Relaxed structures: NbIr4Al5

Films of NbIr4Al5 with (110) faces were cut to different thicknesses. Each has the bulk's composition, and bare surfaces. Indices refer to the conventional cell of the ordered crystal (P4/mmm). The in-plane lattice was held at the bulk's, and all atoms relaxed.

The (110) surface of NbIr4Al5 (P4/mmm), 4.2 Å film, relaxed in r2SCAN:
20
Lattice="15.9565 0 0 0 4.1962 0 0 0 15.0893" pbc="T T F"
Al 2.098 0 6.536
Al 5.018 0 6.485
Al 7.978 0 6.481
Al 10.938 0 6.485
Al 13.858 0 6.536
Ir 3.494 2.098 6.479
Ir 6.492 2.098 6.506
Ir 9.465 2.098 6.506
Ir 12.463 2.098 6.479
Nb 0 2.098 6.673
Nb 0 0 8.416
Ir 3.494 0 8.611
Ir 6.492 0 8.583
Ir 9.465 0 8.583
Ir 12.463 0 8.611
Al 2.098 2.098 8.553
Al 5.018 2.098 8.604
Al 7.978 2.098 8.608
Al 10.938 2.098 8.604
Al 13.858 2.098 8.553

The (110) surface of NbIr4Al5 (P4/mmm), 4.2 Å film, relaxed in PBEsol:
20
Lattice="15.911 0 0 0 4.1879 0 0 0 15.0893" pbc="T T F"
Al 2.073 0 6.52
Al 4.998 0 6.459
Al 7.956 0 6.455
Al 10.913 0 6.459
Al 13.838 0 6.52
Ir 3.48 2.094 6.493
Ir 6.472 2.094 6.52
Ir 9.439 2.094 6.52
Ir 12.431 2.094 6.493
Nb 0 2.094 6.678
Nb 0 0 8.411
Ir 3.48 0 8.596
Ir 6.472 0 8.569
Ir 9.439 0 8.569
Ir 12.431 0 8.596
Al 2.073 2.094 8.569
Al 4.998 2.094 8.631
Al 7.956 2.094 8.635
Al 10.913 2.094 8.631
Al 13.838 2.094 8.569

The (110) surface of NbIr4Al5 (P4/mmm), 6.3 Å film, relaxed in r2SCAN:
30
Lattice="15.9565 0 0 0 4.1962 0 0 0 17.1785" pbc="T T F"
Al 5.024 0 6.355
Al 7.978 0 6.363
Al 10.932 0 6.355
Al 2.074 0 6.476
Al 13.883 0 6.476
Ir 3.489 2.098 6.559
Ir 6.493 2.098 6.553
Ir 9.464 2.098 6.553
Ir 12.467 2.098 6.559
Nb 0 2.098 6.729
Nb 0 0 8.589
Ir 3.525 0 8.589
Ir 6.491 0 8.589
Ir 9.465 0 8.589
Ir 12.431 0 8.589
Al 2.06 2.098 8.589
Al 5.016 2.098 8.589
Al 7.978 2.098 8.589
Al 10.941 2.098 8.589
Al 13.897 2.098 8.589
Nb 0 2.098 10.449
Ir 3.489 2.098 10.619
Ir 6.493 2.098 10.626
Ir 9.464 2.098 10.626
Ir 12.467 2.098 10.619
Al 2.074 0 10.703
Al 13.883 0 10.703
Al 5.024 0 10.823
Al 7.978 0 10.815
Al 10.932 0 10.823

The (110) surface of NbIr4Al5 (P4/mmm), 6.3 Å film, relaxed in PBEsol:
30
Lattice="15.911 0 0 0 4.1879 0 0 0 17.1785" pbc="T T F"
Al 5.005 0 6.343
Al 10.906 0 6.343
Al 7.956 0 6.356
Al 2.054 0 6.469
Al 13.857 0 6.469
Ir 3.475 2.094 6.564
Ir 6.471 2.094 6.556
Ir 9.44 2.094 6.556
Ir 12.436 2.094 6.564
Nb 0 2.094 6.764
Nb 0 0 8.589
Ir 3.51 0 8.589
Ir 6.47 0 8.589
Ir 9.441 0 8.589
Ir 12.401 0 8.589
Al 2.051 2.094 8.589
Al 4.999 2.094 8.589
Al 7.956 2.094 8.589
Al 10.912 2.094 8.589
Al 13.86 2.094 8.589
Nb 0 2.094 10.414
Ir 3.475 2.094 10.614
Ir 6.471 2.094 10.623
Ir 9.44 2.094 10.623
Ir 12.436 2.094 10.614
Al 2.054 0 10.71
Al 13.857 0 10.71
Al 5.005 0 10.836
Al 7.956 0 10.823
Al 10.906 0 10.836

The (110) surface of NbIr4Al5 (P4/mmm), 8.4 Å film, relaxed in r2SCAN:
40
Lattice="15.9565 0 0 0 4.1962 0 0 0 19.2678" pbc="T T F"
Al 5.025 0 6.318
Al 7.978 0 6.31
Al 10.932 0 6.318
Al 2.092 0 6.442
Al 13.865 0 6.442
Ir 3.48 2.098 6.547
Ir 6.498 2.098 6.544
Ir 9.459 2.098 6.544
Ir 12.476 2.098 6.547
Nb 0 2.098 6.706
Nb 0 0 8.525
Al 5.006 2.098 8.548
Al 10.951 2.098 8.548
Ir 3.484 0 8.623
Ir 6.482 0 8.608
Ir 9.475 0 8.608
Ir 12.473 0 8.623
Al 2.03 2.098 8.57
Al 7.978 2.098 8.561
Al 13.927 2.098 8.57
Ir 3.484 2.098 10.645
Ir 12.473 2.098 10.645
Al 2.03 0 10.698
Al 5.006 0 10.72
Al 7.978 0 10.707
Al 10.951 0 10.72
Al 13.927 0 10.698
Nb 0 2.098 10.743
Ir 6.482 2.098 10.659
Ir 9.475 2.098 10.659
Nb 0 0 12.562
Ir 3.48 0 12.72
Ir 6.498 0 12.723
Ir 9.459 0 12.723
Ir 12.476 0 12.72
Al 2.092 2.098 12.826
Al 13.865 2.098 12.826
Al 5.025 2.098 12.95
Al 10.932 2.098 12.95
Al 7.978 2.098 12.958

The (110) surface of NbIr4Al5 (P4/mmm), 8.4 Å film, relaxed in PBEsol:
40
Lattice="15.911 0 0 0 4.1879 0 0 0 19.2678" pbc="T T F"
Al 5 0 6.31
Al 7.956 0 6.3
Al 10.911 0 6.31
Al 2.06 0 6.445
Al 13.851 0 6.445
Ir 3.458 2.094 6.56
Ir 6.476 2.094 6.551
Ir 9.435 2.094 6.551
Ir 12.453 2.094 6.56
Nb 0 2.094 6.727
Nb 0 0 8.54
Ir 3.468 0 8.622
Ir 6.461 0 8.605
Ir 9.45 0 8.605
Ir 12.443 0 8.622
Al 2.008 2.094 8.583
Al 4.986 2.094 8.555
Al 7.956 2.094 8.568
Al 10.925 2.094 8.555
Al 13.903 2.094 8.583
Ir 3.468 2.094 10.646
Ir 12.443 2.094 10.646
Al 2.008 0 10.685
Al 4.986 0 10.712
Al 7.956 0 10.7
Al 10.925 0 10.712
Al 13.903 0 10.685
Nb 0 2.094 10.728
Ir 6.461 2.094 10.663
Ir 9.45 2.094 10.663
Nb 0 0 12.541
Ir 3.458 0 12.708
Ir 6.476 0 12.717
Ir 9.435 0 12.717
Ir 12.453 0 12.708
Al 2.06 2.094 12.823
Al 13.851 2.094 12.823
Al 5 2.094 12.958
Al 7.956 2.094 12.968
Al 10.911 2.094 12.958
